Relaxed structures: SrCaIr2O6

In SrCaIr2O6, every Ir atom was replaced by Ru, Rh or Pt. Each began in the structure of SrCaIr2O6, and the atoms and the lattice relaxed within its symmetry.

SrCaIr2O6 (C2/m), spin-polarized, relaxed in r2SCAN:
{"group": "C2/m", "cell": {"a": 9.954, "b": 3.205, "c": 14.804, "beta": 90.16}, "sites": [["Ca", "4i", 0.2478, 0, 0.6221], ["Ir", "2a", 0, 0, 0], ["Ir", "2c", 0, 0, 0.5], ["Ir", "4i", 0.0033, 0, 0.2552], ["O", "4i", 0.0635, 0, 0.8725], ["O", "4i", 0.0817, 0, 0.378], ["O", "4i", 0.1183, 0.5, 0.7198], ["O", "4i", 0.1215, 0.5, 0.023], ["O", "4i", 0.1228, 0.5, 0.5253], ["O", "4i", 0.1257, 0.5, 0.2327], ["Sr", "4i", 0.2497, 0, 0.1278]]}

SrCaIr2O6 (C2/m), spin-polarized, relaxed in PBEsol (doubtful):
{"group": "C2/m", "cell": {"a": 9.871, "b": 3.202, "c": 14.667, "beta": 90.16}, "sites": [["Ca", "4i", 0.2469, 0, 0.6219], ["Ir", "2a", 0, 0, 0], ["Ir", "2c", 0, 0, 0.5], ["Ir", "4i", 0.0032, 0, 0.2546], ["O", "4i", 0.061, 0, 0.873], ["O", "4i", 0.0796, 0, 0.3776], ["O", "4i", 0.1191, 0.5, 0.7208], ["O", "4i", 0.123, 0.5, 0.0225], ["O", "4i", 0.124, 0.5, 0.5243], ["O", "4i", 0.1272, 0.5, 0.2334], ["Sr", "4i", 0.2494, 0, 0.1279]]}

SrCaIr2O6 (C2/m), spin-polarized, relaxed in HSE06:
{"group": "C2/m", "cell": {"a": 10.03, "b": 3.185, "c": 14.696, "beta": 90.22}, "sites": [["Ca", "4i", 0.248, 0, 0.621], ["Ir", "2a", 0, 0, 0], ["Ir", "2c", 0, 0, 0.5], ["Ir", "4i", 0.0035, 0, 0.255], ["O", "4i", 0.0638, 0, 0.8727], ["O", "4i", 0.081, 0, 0.3778], ["O", "4i", 0.1165, 0.5, 0.7205], ["O", "4i", 0.1203, 0.5, 0.0228], ["O", "4i", 0.1224, 0.5, 0.5248], ["O", "4i", 0.1248, 0.5, 0.2326], ["Sr", "4i", 0.2497, 0, 0.1279]]}

SrCaRu2O6 (C2/m), relaxed in PBEsol (doubtful: two programs disagree under PBEsol):
{"group": "C2/m", "cell": {"a": 9.785, "b": 3.176, "c": 14.618, "beta": 90.19}, "sites": [["Ca", "4i", 0.2494, 0, 0.6227], ["O", "4i", 0.0528, 0, 0.8729], ["O", "4i", 0.075, 0, 0.3774], ["O", "4i", 0.1193, 0.5, 0.7191], ["O", "4i", 0.122, 0.5, 0.5271], ["O", "4i", 0.1228, 0.5, 0.023], ["O", "4i", 0.1257, 0.5, 0.2319], ["Ru", "2a", 0, 0, 0], ["Ru", "2c", 0, 0, 0.5], ["Ru", "4i", 0.0015, 0, 0.255], ["Sr", "4i", 0.2491, 0.5, 0.8724]]}

SrCaRu2O6 (C2/m), relaxed in HSE06:
{"group": "C2/m", "cell": {"a": 9.934, "b": 3.162, "c": 14.589, "beta": 90.11}, "sites": [["Ca", "4i", 0.2497, 0.5, 0.3794], ["O", "4i", 0.0536, 0, 0.8738], ["O", "4i", 0.0729, 0, 0.3784], ["O", "4i", 0.1169, 0.5, 0.7198], ["O", "4i", 0.122, 0.5, 0.0229], ["O", "4i", 0.1232, 0.5, 0.5271], ["O", "4i", 0.1238, 0.5, 0.2324], ["Ru", "2a", 0, 0, 0], ["Ru", "2c", 0, 0, 0.5], ["Ru", "4i", 0.0008, 0, 0.2547], ["Sr", "4i", 0.2497, 0.5, 0.8726]]}

SrCaRh2O6 (C2/m), spin-polarized, relaxed in PBEsol (doubtful):
{"group": "C2/m", "cell": {"a": 9.876, "b": 3.141, "c": 14.672, "beta": 90.17}, "sites": [["Ca", "4i", 0.2496, 0, 0.6221], ["O", "4i", 0.06, 0, 0.8727], ["O", "4i", 0.0779, 0, 0.3777], ["O", "4i", 0.121, 0.5, 0.7196], ["O", "4i", 0.1239, 0.5, 0.0226], ["O", "4i", 0.1248, 0.5, 0.5257], ["O", "4i", 0.1276, 0.5, 0.2329], ["Rh", "2a", 0, 0, 0], ["Rh", "2c", 0, 0, 0.5], ["Rh", "4i", 0.0026, 0, 0.2548], ["Sr", "4i", 0.2496, 0.5, 0.8722]]}

SrCaRh2O6 (C2/m), spin-polarized, relaxed in HSE06:
{"group": "C2/m", "cell": {"a": 10.05, "b": 3.121, "c": 14.655, "beta": 90.25}, "sites": [["Ca", "4i", 0.2489, 0.5, 0.379], ["O", "4i", 0.0607, 0, 0.8723], ["O", "4i", 0.0769, 0, 0.3781], ["O", "4i", 0.1182, 0.5, 0.7196], ["O", "4i", 0.1225, 0.5, 0.0226], ["O", "4i", 0.1237, 0.5, 0.526], ["O", "4i", 0.1254, 0.5, 0.2328], ["Rh", "2a", 0, 0, 0], ["Rh", "2c", 0, 0, 0.5], ["Rh", "4i", 0.0027, 0, 0.255], ["Sr", "4i", 0.2496, 0.5, 0.8731]]}

SrCaPt2O6 (C2/m), relaxed in PBEsol:
{"group": "C2/m", "cell": {"a": 9.995, "b": 3.173, "c": 14.86, "beta": 90.09}, "sites": [["Ca", "4i", 0.249, 0, 0.6225], ["O", "4i", 0.0709, 0, 0.8722], ["O", "4i", 0.0859, 0, 0.3781], ["O", "4i", 0.1219, 0.5, 0.722], ["O", "4i", 0.124, 0.5, 0.022], ["O", "4i", 0.126, 0.5, 0.5227], ["O", "4i", 0.1281, 0.5, 0.2339], ["Pt", "2a", 0, 0, 0], ["Pt", "2c", 0, 0, 0.5], ["Pt", "4i", 0.0038, 0, 0.2548], ["Sr", "4i", 0.2488, 0, 0.1274]]}

SrCaPt2O6 (C2/m), relaxed in HSE06:
{"group": "C2/m", "cell": {"a": 10.125, "b": 3.151, "c": 14.844, "beta": 90.09}, "sites": [["Ca", "4i", 0.2488, 0.5, 0.3775], ["O", "4i", 0.0691, 0, 0.8724], ["O", "4i", 0.0833, 0, 0.3779], ["O", "4i", 0.1203, 0.5, 0.7218], ["O", "4i", 0.1221, 0.5, 0.0221], ["O", "4i", 0.1239, 0.5, 0.5233], ["O", "4i", 0.1257, 0.5, 0.2333], ["Pt", "2a", 0, 0, 0], ["Pt", "2c", 0, 0, 0.5], ["Pt", "4i", 0.0034, 0, 0.2547], ["Sr", "4i", 0.2496, 0.5, 0.8726]]}
